Relaxed structures: MgTi3Co4

In MgTi3Co4, every Co atom was replaced by Fe or Pt. Each began in the structure of MgTi3Co4, and the atoms and the lattice relaxed within its symmetry.

MgTi3Fe4 (R-3m), spin-polarized, relaxed in PBEsol:
{"group": "R-3m", "cell": {"a": 4.148, "c": 20.212}, "sites": [["Fe", "6c", 0, 0, 0.1282], ["Fe", "6c", 0, 0, 0.38], ["Mg", "3a", 0, 0, 0], ["Ti", "3b", 0, 0, 0.5], ["Ti", "6c", 0, 0, 0.2534]]}

MgTi3Pt4 (R-3m), unstable to distortion according to a learned potential, relaxed in PBEsol:
{"group": "R-3m", "cell": {"a": 4.449, "c": 22.033}, "sites": [["Mg", "3a", 0, 0, 0], ["Pt", "6c", 0, 0, 0.1355], ["Pt", "6c", 0, 0, 0.3845], ["Ti", "3b", 0, 0, 0.5], ["Ti", "6c", 0, 0, 0.2553]]}

MgTi3Pt4 (R-3m), held on the lattice of MgTi3Co4, relaxed in r2SCAN:
{"group": "R-3m", "cell": {"a": 4.211, "c": 20.657}, "sites": [["Mg", "3a", 0, 0, 0], ["Pt", "6c", 0, 0, 0.1169], ["Pt", "6c", 0, 0, 0.3724], ["Ti", "3b", 0, 0, 0.5], ["Ti", "6c", 0, 0, 0.2446]]}

MgTi3Pt4 (R-3m), held on the lattice of MgTi3Co4, relaxed in PBEsol:
{"group": "R-3m", "cell": {"a": 4.161, "c": 20.367}, "sites": [["Mg", "3a", 0, 0, 0], ["Pt", "6c", 0, 0, 0.1172], ["Pt", "6c", 0, 0, 0.3722], ["Ti", "3b", 0, 0, 0.5], ["Ti", "6c", 0, 0, 0.244]]}
